Relaxed structures: TaCr5N6

Biaxial strain was applied to TaCr5N6 in the (0001) plane. Positive strain is tensile. The atoms and the rest of the lattice relaxed, so that the only stress is the imposed one.

TaCr5N6 (P-6m2), -3% biaxial strain in the (0001) plane, relaxed in PBE (VASP):
{"group": "P-6m2", "cell": {"a": 2.663, "c": 16.05}, "sites": [["Cr", "1a", 0, 0, 0], ["Cr", "2g", 0, 0, 0.1621], ["Cr", "2g", 0, 0, 0.3239], ["N", "2i", "2/3", "1/3", 0.0808], ["N", "2i", "2/3", "1/3", 0.2426], ["N", "2i", "2/3", "1/3", 0.4035], ["Ta", "1b", 0, 0, 0.5]]}

TaCr5N6 (P-6m2), -1.5% biaxial strain in the (0001) plane, relaxed in PBE (VASP):
{"group": "P-6m2", "cell": {"a": 2.705, "c": 15.944}, "sites": [["Cr", "1a", 0, 0, 0], ["Cr", "2g", 0, 0, 0.1624], ["Cr", "2g", 0, 0, 0.3243], ["N", "2i", "2/3", "1/3", 0.081], ["N", "2i", "2/3", "1/3", 0.243], ["N", "2i", "2/3", "1/3", 0.4044], ["Ta", "1b", 0, 0, 0.5]]}

TaCr5N6 (P-6m2), +1.5% biaxial strain in the (0001) plane, relaxed in PBE (VASP):
{"group": "P-6m2", "cell": {"a": 2.787, "c": 15.758}, "sites": [["Cr", "1a", 0, 0, 0], ["Cr", "2g", 0, 0, 0.163], ["Cr", "2g", 0, 0, 0.3247], ["N", "2i", "2/3", "1/3", 0.0812], ["N", "2i", "2/3", "1/3", 0.2437], ["N", "2i", "2/3", "1/3", 0.406], ["Ta", "1b", 0, 0, 0.5]]}

TaCr5N6 (P-6m2), +3% biaxial strain in the (0001) plane, relaxed in PBE (VASP):
{"group": "P-6m2", "cell": {"a": 2.828, "c": 15.67}, "sites": [["Cr", "1a", 0, 0, 0], ["Cr", "2g", 0, 0, 0.1631], ["Cr", "2g", 0, 0, 0.3247], ["N", "2i", "2/3", "1/3", 0.0813], ["N", "2i", "2/3", "1/3", 0.244], ["N", "2i", "2/3", "1/3", 0.4067], ["Ta", "1b", 0, 0, 0.5]]}

TaCr5N6 (P-6m2), +3% biaxial strain in the (0001) plane, other dimensions held, relaxed in PBE (VASP):
{"group": "P-6m2", "cell": {"a": 2.828, "c": 15.85}, "sites": [["Cr", "1a", 0, 0, 0], ["Cr", "2g", 0, 0, 0.1631], ["Cr", "2g", 0, 0, 0.3248], ["N", "2i", "2/3", "1/3", 0.0813], ["N", "2i", "2/3", "1/3", 0.244], ["N", "2i", "2/3", "1/3", 0.4068], ["Ta", "1b", 0, 0, 0.5]]}
